Ba3LaFeO6 (R-3c)

The starting structure is that of Sr3DyRhO6 (R-3c), with Rh replaced by Fe, Dy replaced by La, and Sr replaced by Ba.

Method
VASP relaxed the atoms and the lattice in PBE+U, with PBE PAW potentials (O, Fe_pv, Ba_sv_GW, La), a 520 eV cutoff, Gaussian smearing of 0.05 eV, U = 5.3 eV on Fe d and 3×3×3 k-points along the computed cell's own vectors. r2SCAN was run once at that geometry, with no U, from the same starting spins. The spins are collinear and spin–orbit coupling is left out, so no moment has an orbital part. An atom's moment is the part within a sphere round it, so the atoms' moments needn't add up to the cell's. In a test, such moments on V to Ni lay typically 0.2 to 0.4 μB from measured ordered moments. In a test, a search of spin orders like the one below ended with antiparallel spins for three in four known antiferromagnets, and with parallel ones for seven in eight ferromagnets.

Computing times, on virtual CPUs of a shared server
Method | k-points | Work | Runs | Total CPU time
PBE+U (VASP) | 3×3×3 | 1 cell of 22 atoms, relaxed | 3 | 59 min
r2SCAN (VASP) | 3×3×3 | 1 cell of 22 atoms, fixed geometry | 1 | 34 min
A total includes any relaxation, mostly from another method's geometry, and further runs for band edges, spin states, other properties or references, whose cells and meshes can differ.

The PBE+U formation energy is against the pure elements, each relaxed by the same method but with no U on Fe. It includes the fitted corrections of Wang et al. (2021) that the Materials Project uses: −0.687 eV for each O and −2.256 eV for each Fe. In a test on known compounds, such values lay typically 0.05 eV per atom from measured enthalpies, and over 0.18 in one case of ten. It doesn't show whether the crystal is stable against other compounds.

Structure
The crystal is trigonal, R-3c (No. 167, hexagonal axes), with a = 10.438 Å, c = 12.068 Å. These and the sites are of the conventional cell, and the computed one has 22 atoms.

Element | Site | Position | Spin moment in PBE+U (μB) | Spin moment in r2SCAN (μB)
O | 36f | 0.1707, 0.1513, 0.1065 | 0.10 | 0.13
Fe | 6b | 0, 0, 0 | 4.22 | 4.05
Ba | 18e | 0, 0.6334, 1/4 | 0.00 | 0.00
La | 6a | 0, 0, 1/4 | 0.00 | −0.01

Results
Property | Method and value
Net spin moment of the 22-atom cell | PBE+U gives 10.00 μB, r2SCAN gives 10.00 μB
Formation energy | PBE+U gives −2.898 eV/atom
Volume | PBE+U gives 17.25 Å³ per atom

In PBE+U the state given has parallel spins, and a gap at the computed k-points. Its spins started with sizes of 5 μB on Fe. The crystal was first relaxed from a start with parallel spins, and one other pattern of signs was then tried at that geometry. The first state is the one given. The other had antiparallel spins that cancel, and lay within 1 meV per atom of Fe of it, above or below. So small a difference leaves the true order open. The relaxation kept the symmetry of the atoms and their starting spins. Any distortions of under 0.02 Å were then averaged out.